Computed properties of Mo4W2CoIr (Pm)

This crystal was built from Mo6RuIr (Pm-3) by replacing Ru by Co, then replacing 33.3% of the Mo by W in an ordered pattern.

Method
We optimised the atoms and lattice with plane-wave PBE in VASP, keeping the symmetry. For comparison we relaxed it with the machine-learned potential PET-OMat-S.

Computing times, on virtual CPUs of a shared server
Method | k-points | One run
PBE (VASP) | 8×8×8 | 4.3 min on 16 CPUs
PET-OMat-S | n/a | under 1 s on 1 CPU
One run is the wall time to compute the 8-atom cell from scratch, at fixed geometry with those k-points, plus any analysis of its bands, orbitals and charges, which differs between methods.

The density of states is a broadened average over interpolated bands, and can be 20% or more from the value at the Fermi level itself. The spins were started parallel, and another order may lie lower.

Properties
Formation energy (eV/atom): PBE gives 0.011, PET-OMat-S gives 0.007
Spin moment per atom (μB): PBE gives 0.21
Volume per atom (Å³): PBE gives 15.20, PET-OMat-S gives 15.15
Bulk modulus (GPa): PET-OMat-S gives 265
Density of states within 0.4 eV of E_F (states/eV per atom): PBE gives 1.14

It has no band gap in PBE, and the states at the Fermi level are mainly Mo d and Co d.

Stability
At 0 K, PET-OMat-S finds no imaginary vibration in a supercell of 64 atoms. Its PBE energy of mixing from Mo6CoIr and W6CoIr in the Pm-3 structure is −4 meV/atom.

Structure
The crystal is monoclinic (Pm). Its primitive cell in POSCAR format:
Mo4W2CoIr
1.0
-3.4856 2.0124 2.846
-0.0006 -4.0562 2.8674
3.5125 2.0287 2.8674
W Mo Co Ir
2 4 1 1
Direct
0 0.4996 0.7529
0.5 0.7523 0.0013
0.5 0.2475 0.0011
0.7536 0.0013 0.4996
0 0.4998 0.2468
0.2464 0.0013 0.4996
0 0.9966 0.9969
0.5 0.5017 0.5018